Relaxed structures from a DFT study of Ti on Zn's site in ZnInGaO4 (R3m)

They can include metastable forms and reference structures, such as a clean host or a free molecule. Learned potentials proposed many of the starting structures, and made any amorphous part.

A periodic cell (Ga9In9O36TiZn8, charge +2), relaxed in r2SCAN:
63
Lattice="-4.966 -8.6013 0 4.966 -8.6013 0 -1.6553 -4.7785 8.5883" pbc="T T T"
Zn -3.268 -5.704 0.008
Zn -1.661 -2.92 0.009
Ti 0.003 -17.206 0.053
O -0.007 -15.395 0.474
O -3.395 -9.509 0.483
O 3.394 -9.497 0.472
O 1.646 -6.686 0.545
O -1.66 -12.411 0.555
O 1.638 -12.416 0.56
O -0.013 -9.56 0.554
O -1.65 -6.689 0.557
O 0.002 -3.83 0.556
O 0.007 -17.208 2.353
O -1.622 -14.348 2.432
O 3.309 -11.436 2.447
O 1.683 -8.624 2.434
O 1.627 -14.349 2.451
Ga -1.649 -12.422 2.524
Ga 1.652 -12.421 2.531
O 0.007 -11.472 2.534
O -3.312 -11.44 2.471
Ga 0.001 -9.562 2.524
O -1.68 -8.614 2.47
Ga -1.655 -6.689 2.524
Ga 1.664 -6.695 2.509
O 0.003 -5.735 2.528
Ga 0 -3.823 2.524
Ga -0.002 -15.288 2.593
Ga -3.299 -9.564 2.615
Ga 3.306 -9.557 2.595
O -3.279 -15.31 4.445
O -1.624 -18.132 4.492
O -0.007 -15.334 4.491
O 1.705 -12.452 4.489
O -4.998 -12.417 4.485
O -1.674 -12.444 4.465
O -3.347 -9.535 4.513
O 0.006 -9.53 4.466
O -1.677 -6.666 4.485
In 1.631 -14.348 5.545
In -0.003 -11.466 5.516
In 3.309 -11.441 5.549
In 0.027 -5.75 5.482
In -0.006 -17.199 5.647
In -1.664 -14.339 5.561
In -3.314 -11.472 5.563
In -1.654 -8.596 5.565
In 1.653 -8.592 5.562
O -1.672 -16.236 6.626
O -3.341 -13.389 6.602
O 0.005 -13.376 6.6
O -4.98 -10.533 6.64
O -1.654 -10.513 6.592
O 1.655 -10.518 6.603
O -3.302 -7.62 6.641
O -0.007 -7.613 6.604
O -1.65 -4.782 6.768
Zn -1.666 -16.242 8.584
Zn -3.272 -13.355 8.561
Zn -0.058 -13.353 8.563
Zn -1.657 -10.514 8.559
Zn 1.601 -10.475 8.566
Zn -0.003 -7.691 8.562

A periodic cell (Ga25In25O100TiZn24, charge +2), relaxed in r2SCAN:
175
Lattice="-8.2766 -4.7785 8.5883 0 9.557 8.5883 -8.2766 4.7785 -8.5883" pbc="T T T"
Ti -8.277 4.779 -8.538
O -8.276 4.778 -6.225
Ga -9.939 3.818 -5.97
Ga -6.615 3.819 -5.965
Ga -8.276 6.699 -5.971
O -9.9 3.841 -4.072
O -6.655 3.842 -4.069
O -8.277 6.653 -4.073
In -13.237 1.915 -3.047
In -9.931 1.905 -3.002
In -6.626 1.905 -3.002
In -3.317 1.915 -3.047
In -11.591 4.785 -3.003
In -4.964 4.786 -3.002
In -9.939 7.646 -3.004
In -6.616 7.648 -3.003
In -8.277 10.505 -3.046
In -8.278 4.779 -2.92
O -11.592 2.867 -1.969
O -4.964 2.866 -1.969
O -8.278 8.605 -1.969
O -8.278 2.851 -1.94
O -9.947 5.743 -1.941
O -6.609 5.744 -1.94
Zn -13.182 0.02 -0.029
Zn -3.375 0.02 -0.027
Zn -14.848 2.913 -0.025
Zn -11.577 2.873 0.003
Zn -8.277 2.859 0.032
Zn -4.977 2.873 0.003
Zn -1.707 2.914 -0.027
Zn -9.94 5.739 0.032
Zn -6.614 5.739 0.032
Zn -8.277 8.589 0.003
Zn -9.947 11.402 -0.024
Zn -6.608 11.407 -0.029
O -13.252 1.905 0.552
O -9.941 1.901 0.562
O -6.614 1.9 0.562
O -3.302 1.906 0.552
O -11.602 4.778 0.561
O -8.278 4.779 0.559
O -4.953 4.778 0.561
O -9.939 7.659 0.561
O -6.616 7.658 0.562
O -8.276 10.524 0.552
Ga -11.586 -0.963 2.53
Ga -8.277 -0.954 2.526
Ga -4.968 -0.964 2.53
O -13.273 -0.021 2.464
O -9.939 -0.006 2.511
O -6.615 -0.006 2.51
O -3.281 -0.021 2.463
Ga -13.25 1.907 2.528
Ga -9.936 1.909 2.529
Ga -6.617 1.909 2.529
Ga -3.303 1.907 2.527
O -14.93 2.852 2.461
O -11.601 2.859 2.505
O -8.276 2.863 2.503
O -4.952 2.859 2.504
O -1.622 2.852 2.462
Ga -14.904 4.784 2.53
Ga -11.591 4.777 2.529
Ga -8.276 4.779 2.53
Ga -4.962 4.777 2.529
Ga -1.649 4.784 2.53
O -13.25 5.731 2.508
O -9.935 5.736 2.503
O -6.617 5.736 2.503
O -3.302 5.732 2.509
Ga -13.241 7.645 2.525
Ga -3.312 7.645 2.526
Ga -9.932 7.65 2.529
Ga -6.621 7.65 2.529
O -11.588 8.61 2.509
O -8.276 8.617 2.505
O -4.964 8.61 2.511
Ga -11.595 10.516 2.53
Ga -8.276 10.521 2.528
Ga -4.959 10.516 2.53
O -9.935 11.505 2.46
O -6.618 11.505 2.464
O -11.606 -0.946 4.479
O -8.278 -0.933 4.476
O -4.95 -0.947 4.479
O -13.266 1.901 4.47
O -9.939 1.917 4.475
O -6.617 1.915 4.474
O -3.29 1.899 4.469
O -14.901 4.76 4.477
O -11.588 4.773 4.474
O -8.278 4.779 4.475
O -4.967 4.773 4.474
O -1.655 4.76 4.478
O -13.222 7.633 4.475
O -9.928 7.649 4.474
O -6.629 7.648 4.475
O -3.331 7.635 4.476
O -11.572 10.525 4.477
O -8.279 10.538 4.47
O -4.984 10.524 4.479
In -8.281 -2.83 5.524
In -9.936 0.015 5.544
In -6.62 0.016 5.545
In -11.588 2.87 5.547
In -8.276 2.871 5.544
In -4.969 2.869 5.546
In -13.234 5.724 5.545
In -9.931 5.733 5.545
In -6.624 5.732 5.545
In -3.324 5.724 5.545
In -14.866 8.583 5.515
In -11.574 8.599 5.544
In -8.279 8.601 5.547
In -4.981 8.597 5.544
In -1.69 8.586 5.523
O -9.928 -1.914 6.608
O -6.628 -1.915 6.609
O -11.584 0.963 6.618
O -8.278 0.959 6.61
O -4.971 0.962 6.618
O -13.237 3.825 6.619
O -9.932 3.824 6.609
O -6.623 3.824 6.609
O -3.318 3.824 6.618
O -14.9 6.7 6.605
O -11.588 6.69 6.609
O -8.278 6.69 6.609
O -4.97 6.69 6.61
O -1.656 6.698 6.609
O -6.626 9.55 6.618
O -13.252 9.554 6.605
O -9.932 9.551 6.619
O -3.307 9.554 6.607
Zn -11.584 0.968 8.588
Zn -8.278 0.985 8.572
Zn -4.971 0.967 8.588
Zn -13.232 3.823 8.588
Zn -9.929 3.826 8.573
Zn -6.627 3.826 8.572
Zn -3.323 3.821 8.588
Zn -11.567 6.678 8.572
Zn -8.278 6.685 8.573
Zn -4.991 6.676 8.572
Zn -9.927 9.548 8.588
Zn -6.63 9.548 8.588
O -8.278 -2.967 9.065
O -9.917 0.005 9.149
O -6.639 0.005 9.148
O -13.235 5.748 9.149
O -3.323 5.746 9.148
O -11.595 8.588 9.149
O -4.962 8.586 9.149
O -14.985 8.652 9.063
O -1.569 8.653 9.063
O -11.579 2.874 9.152
O -8.277 2.88 9.157
O -4.978 2.874 9.152
O -9.925 5.73 9.156
O -6.632 5.728 9.157
O -8.278 8.591 9.152
O -8.276 0.972 11.124
Ga -8.277 2.878 11.119
O -9.932 3.823 11.127
O -6.621 3.823 11.132
Ga -9.924 5.73 11.119
Ga -6.631 5.729 11.119
O -11.575 6.683 11.124
O -8.277 6.69 11.127
O -4.98 6.682 11.124
O -8.28 2.898 13.1
O -9.908 5.72 13.099
O -6.65 5.722 13.1
O -8.277 4.779 15.365

A periodic cell (Ga9In9O36TiZn8, charge +2), relaxed in HSE06:
63
Lattice="-4.966 -8.6013 0 4.966 -8.6013 0 -1.6553 -4.7785 8.5883" pbc="T T T"
Ti -4.962 -8.604 0.044
Zn -3.265 -5.709 0
Zn -1.655 -2.92 0.001
O -0.006 -15.413 0.465
O -3.409 -9.5 0.473
O 3.412 -9.49 0.463
O -1.66 -12.415 0.561
O 1.645 -12.419 0.562
O -0.01 -9.558 0.56
O -1.649 -6.692 0.564
O 1.647 -6.686 0.551
O 0.005 -3.829 0.564
O 0.003 -17.205 2.358
O -1.619 -14.349 2.441
O 1.685 -8.626 2.442
O 1.623 -14.35 2.457
Ga -1.65 -12.421 2.528
Ga 1.652 -12.422 2.532
O 0.007 -11.472 2.537
O -3.314 -11.436 2.48
O 3.307 -11.432 2.454
Ga 0 -9.562 2.529
O -1.685 -8.615 2.48
Ga -1.658 -6.689 2.529
Ga 1.664 -6.695 2.511
O 0.002 -5.735 2.535
Ga -0.002 -3.821 2.529
Ga -0.004 -15.286 2.604
Ga -3.304 -9.561 2.623
Ga 3.304 -9.556 2.606
O -3.282 -15.308 4.448
O -1.626 -18.135 4.497
O -0.006 -15.329 4.496
O 1.704 -12.451 4.493
O -5.002 -12.421 4.493
O -1.673 -12.439 4.468
O -3.345 -9.537 4.516
O 0.004 -9.534 4.468
O -1.676 -6.661 4.493
In 1.63 -14.348 5.548
In -0.005 -11.465 5.513
In 0.029 -5.751 5.484
In -0.006 -17.199 5.638
In -1.664 -14.337 5.554
In -3.314 -11.472 5.56
In 3.309 -11.44 5.55
In -1.653 -8.595 5.561
In 1.653 -8.593 5.555
O -1.672 -16.236 6.613
O -3.335 -13.388 6.592
O 0.001 -13.375 6.589
O -4.978 -10.529 6.626
O -1.656 -10.512 6.586
O 1.653 -10.515 6.591
O -3.302 -7.626 6.626
O -0.004 -7.619 6.593
O -1.653 -4.779 6.777
Zn -1.664 -16.242 8.579
Zn -3.271 -13.355 8.557
Zn -0.056 -13.352 8.558
Zn -1.658 -10.512 8.56
Zn 1.601 -10.479 8.56
Zn -0.002 -7.692 8.558

A periodic cell (Ga9In9O36TiZn8, charge +1, net moment 1 μB), relaxed in HSE06:
63
Lattice="-4.966 -8.6013 0 4.966 -8.6013 0 -1.6553 -4.7785 8.5883" pbc="T T T"
Zn 1.663 -14.321 0.004
Zn 3.296 -11.49 0.003
Ti -4.93 -8.639 0.118
O -0.028 -15.32 0.537
O -3.298 -9.556 0.495
O 3.309 -9.517 0.524
O -1.653 -12.424 0.562
O 1.642 -12.42 0.559
O -0.001 -9.559 0.562
O -1.658 -6.691 0.56
O 1.644 -6.685 0.553
O -0.001 -3.817 0.559
O 0.012 -17.217 2.358
O -1.651 -14.337 2.498
O 1.645 -14.338 2.482
Ga -1.653 -12.422 2.526
Ga 1.652 -12.422 2.53
O -3.312 -11.454 2.497
O 0.003 -11.47 2.529
O 3.306 -11.456 2.475
Ga 0 -9.56 2.527
O -1.667 -8.607 2.501
O 1.66 -8.605 2.498
Ga -1.657 -6.688 2.528
Ga 1.65 -6.687 2.518
O -0.005 -5.729 2.524
Ga -0.003 -3.82 2.529
Ga -0.004 -15.273 2.554
Ga -3.289 -9.569 2.578
Ga 3.29 -9.564 2.56
O -1.629 -18.148 4.474
O -3.304 -15.298 4.462
O 0.003 -15.325 4.469
O -4.982 -12.418 4.484
O -1.665 -12.428 4.47
O 1.678 -12.437 4.485
O -3.34 -9.541 4.489
O 0 -9.547 4.472
O -1.667 -6.682 4.483
In -1.663 -14.342 5.534
In -0.007 -11.463 5.526
In 1.656 -8.594 5.54
In 0.009 -5.742 5.522
In -0.007 -17.201 5.607
In 1.651 -14.339 5.558
In -3.311 -11.466 5.552
In 3.309 -11.464 5.565
In -1.656 -8.602 5.554
O -1.666 -16.24 6.604
O -3.319 -13.377 6.587
O -0.008 -13.378 6.581
O -4.973 -10.522 6.62
O -1.661 -10.509 6.595
O 1.65 -10.509 6.589
O -3.309 -7.636 6.618
O -0.005 -7.639 6.592
O -1.648 -4.785 6.68
Zn -1.663 -16.243 8.575
Zn -3.263 -13.361 8.553
Zn -0.042 -13.36 8.555
Zn -1.664 -10.506 8.568
Zn 1.623 -10.493 8.563
Zn 0.009 -7.693 8.558

A periodic cell (Ga9In9O36TiZn8, charge +2), relaxed in DD-RSH-CAM:
63
Lattice="-4.966 -8.6013 0 4.966 -8.6013 0 -1.6553 -4.7785 8.5883" pbc="T T T"
Zn -3.264 -5.71 0.002
Zn -1.654 -2.92 0.002
Ti 0.002 -17.204 0.05
O -0.005 -15.422 0.472
O -3.419 -9.495 0.479
O 3.42 -9.487 0.47
O -1.66 -12.415 0.57
O 1.647 -12.42 0.571
O -0.01 -9.558 0.569
O -1.649 -6.692 0.574
O 1.646 -6.686 0.561
O 0.004 -3.829 0.574
O 0.003 -17.205 2.361
O -1.618 -14.35 2.442
O 1.686 -8.627 2.444
O 1.621 -14.351 2.457
Ga -1.65 -12.421 2.53
Ga 1.653 -12.422 2.535
O 0.008 -11.473 2.533
O -3.314 -11.435 2.481
O 3.307 -11.431 2.455
Ga 0 -9.563 2.53
O -1.687 -8.615 2.481
Ga -1.658 -6.688 2.533
Ga 1.664 -6.695 2.513
O 0.002 -5.735 2.533
Ga -0.003 -3.821 2.533
Ga -0.003 -15.286 2.608
Ga -3.305 -9.561 2.626
Ga 3.304 -9.557 2.61
O -3.282 -15.308 4.447
O -1.626 -18.136 4.495
O -0.005 -15.328 4.494
O 1.705 -12.453 4.494
O -5.004 -12.424 4.495
O -1.672 -12.439 4.465
O -3.345 -9.537 4.513
O 0.004 -9.535 4.466
O -1.675 -6.658 4.495
In -1.663 -14.337 5.547
In 1.627 -14.349 5.545
In -0.005 -11.465 5.509
In 3.308 -11.437 5.547
In 1.653 -8.593 5.547
In 0.032 -5.753 5.482
In -0.006 -17.199 5.628
In -3.314 -11.472 5.553
In -1.654 -8.596 5.554
O -1.671 -16.237 6.601
O -3.333 -13.387 6.581
O -0.001 -13.376 6.579
O -4.977 -10.527 6.615
O -1.656 -10.512 6.575
O 1.652 -10.513 6.581
O -3.304 -7.628 6.615
O -0.004 -7.622 6.582
O -1.655 -4.778 6.786
Zn -1.663 -16.243 8.581
Zn -3.271 -13.354 8.56
Zn -0.054 -13.351 8.561
Zn -1.658 -10.512 8.564
Zn 1.601 -10.48 8.563
Zn -0.004 -7.693 8.56

A periodic cell (Ga9In9O36TiZn8, charge +1, net moment 1 μB), relaxed in DD-RSH-CAM:
63
Lattice="-4.966 -8.6013 0 4.966 -8.6013 0 -1.6553 -4.7785 8.5883" pbc="T T T"
Zn 3.297 -11.491 0.005
Zn -3.301 -5.719 0.007
Ti -4.936 -8.636 0.121
O -0.025 -15.322 0.546
O -3.308 -9.55 0.505
O 3.313 -9.518 0.533
O -1.653 -12.425 0.573
O 1.642 -12.421 0.568
O 0 -9.558 0.572
O -1.658 -6.693 0.571
O 1.645 -6.686 0.564
O 0 -3.816 0.57
O 0.012 -17.217 2.358
O -1.65 -14.338 2.498
O 1.645 -14.338 2.482
Ga -1.653 -12.422 2.531
Ga 1.651 -12.422 2.534
O -3.312 -11.453 2.498
O 0.003 -11.47 2.528
O 3.306 -11.456 2.475
Ga 0 -9.56 2.531
O -1.668 -8.607 2.502
O 1.661 -8.606 2.498
Ga -1.657 -6.688 2.533
Ga 1.65 -6.687 2.523
O -0.005 -5.729 2.524
Ga -0.003 -3.82 2.534
Ga -0.004 -15.271 2.556
Ga -3.288 -9.57 2.581
Ga 3.289 -9.565 2.562
O -1.632 -18.148 4.471
O -3.303 -15.298 4.462
O 0.002 -15.322 4.466
O -4.982 -12.42 4.486
O -1.664 -12.429 4.47
O 1.678 -12.437 4.484
O -3.338 -9.541 4.488
O 0.001 -9.548 4.472
O -1.667 -6.68 4.485
In -1.665 -14.342 5.527
In 1.65 -14.339 5.549
In -3.31 -11.467 5.543
In -0.008 -11.463 5.519
In -1.655 -8.602 5.545
In 1.655 -8.592 5.533
In 0.012 -5.744 5.516
In -0.008 -17.2 5.593
In 3.309 -11.463 5.556
O -1.664 -16.241 6.594
O -3.318 -13.375 6.58
O -0.008 -13.379 6.571
O -4.972 -10.52 6.607
O -1.662 -10.508 6.586
O 1.651 -10.509 6.579
O -3.31 -7.637 6.606
O -0.007 -7.641 6.584
O -1.647 -4.786 6.674
Zn -1.663 -16.243 8.579
Zn -3.266 -13.364 8.559
Zn -0.04 -13.361 8.559
Zn -1.664 -10.506 8.573
Zn 1.625 -10.494 8.567
Zn 0.011 -7.69 8.563
